Monoclinic Cu3ZnSSe3 from first principles

Cu3ZnSSe3 was built from Mn3ZnSSe3 (Pm; itself made from MnSe by substitution) by replacing Mn by Cu.

Method
PBE: plane-wave DFT (GPAW), gave the structure
PET-OMat-S: machine-learned potential, relaxed for itself

Computing times, on virtual CPUs of a shared server
Method | k-points | One run
PBE (GPAW) | 6×9×5 | 3.2 min on 4 CPUs
PET-OMat-S | n/a | under 1 s on 1 CPU
One run is the wall time to compute the 8-atom cell from scratch, at fixed geometry with those k-points, plus any analysis of its bands, orbitals and charges, which differs between methods.

The density of states is a broadened average over interpolated bands, and can be 20% or more from the value at the Fermi level itself. The formation energy's elemental references include the S8 molecule.

Structure
The crystal is monoclinic, Pm (No. 6), with a = 6.519 Å, b = 3.843 Å, c = 6.626 Å, β = 90.0°. Its sites are S 1a (0.130, 0, 0.323); Cu 1b (0.497, 1/2, 0.838), 1b (0.001, 1/2, 0.186), 1a (0.478, 0, 0.327); Zn 1a (0.002, 0, 0.651); Se 1b (0.131, 1/2, 0.842), 1b (0.635, 1/2, 0.171), 1a (0.623, 0, 0.662).

Properties
Property | PBE | PET-OMat-S
Formation energy (eV/atom) | −0.255 | −0.264
Volume per atom (Å³) | 20.75 | 20.53
Bulk modulus (GPa) | n/a | 67
Density of states at E_F (states/eV per atom) | 0.75 | n/a

It has no band gap in PBE, and the states at the Fermi level are mainly Cu d and Se p.

Stability
At 0 K, PET-OMat-S finds no imaginary vibration in a supercell of 64 atoms.